Relaxed structures: LaPdBi2

The outermost plane of Bi on both faces of a (101) film of LaPdBi2 was replaced by As, Sb or Pb. The film has 16 atoms in its cell. They relaxed, at the in-plane lattice that an earlier step gave it.

A (101) film of LaPdBi2, about 8 Å thick (on the ordered crystal's own axes), relaxed in PBEsol:
16
Lattice="10.802 0 0 0 4.6511 0 0 0 20.64" pbc="T T F"
Bi 8.827 0 6.337
Bi 4.196 0 7.265
Pd 9.654 2.326 7.489
La 0.947 0 8.199
La 6.829 2.326 8.181
Pd 8.856 0 9.166
Bi 3.481 2.326 9.181
Bi 10.214 2.326 10.135
Bi 6.361 0 10.505
Bi 2.293 0 11.459
Pd 7.72 2.326 11.474
La 4.827 2.326 12.441
La 9.747 0 12.459
Pd 6.921 0 13.151
Bi 1.577 2.326 13.375
Bi 7.748 2.326 14.303

A (101) film of LaPdBi2, about 8 Å thick (on the ordered crystal's own axes), with As for the outermost Bi, relaxed in PBEsol:
16
Lattice="10.802 0 0 0 4.6511 0 0 0 20.9662" pbc="T T F"
As 9.078 0 7.192
Pd 9.896 2.326 7.266
Bi 4.493 0 7.581
La 7.159 2.326 8.193
La 1.063 0 8.347
Bi 3.516 2.326 9.381
Pd 8.785 0 9.751
Bi 10.317 2.326 10.14
Bi 6.259 0 10.826
Pd 7.79 2.326 11.215
Bi 2.257 0 11.585
La 4.71 2.326 12.619
La 9.416 0 12.774
Bi 1.281 2.326 13.385
Pd 6.68 0 13.7
As 7.497 2.326 13.774

A (101) film of LaPdBi2, about 8 Å thick (on the ordered crystal's own axes), with Sb for the outermost Bi, relaxed in PBEsol:
16
Lattice="10.802 0 0 0 4.6511 0 0 0 20.9662" pbc="T T F"
Sb 8.86 0 6.706
Bi 4.211 0 7.432
Pd 9.644 2.326 7.642
La 6.829 2.326 8.297
La 0.964 0 8.367
Bi 3.474 2.326 9.345
Pd 8.848 0 9.41
Bi 10.242 2.326 10.296
Bi 6.334 0 10.67
Bi 2.3 0 11.621
Pd 7.728 2.326 11.556
La 4.809 2.326 12.599
La 9.747 0 12.669
Pd 6.931 0 13.324
Bi 1.562 2.326 13.534
Sb 7.715 2.326 14.26

A (101) film of LaPdBi2, about 8 Å thick (on the ordered crystal's own axes), with Pb for the outermost Bi, relaxed in PBEsol:
16
Lattice="10.802 0 0 0 4.6511 0 0 0 20.9662" pbc="T T F"
Pb 8.656 0 6.477
Bi 4.188 0 7.434
Pd 9.593 2.326 7.582
La 0.918 0 8.37
La 6.808 2.326 8.429
Pd 8.84 0 9.284
Bi 3.462 2.326 9.337
Bi 10.194 2.326 10.247
Bi 6.381 0 10.719
Bi 2.311 0 11.629
Pd 7.735 2.326 11.682
La 9.768 0 12.537
La 4.855 2.326 12.597
Pd 6.982 0 13.385
Bi 1.585 2.326 13.532
Pb 7.92 2.326 14.489
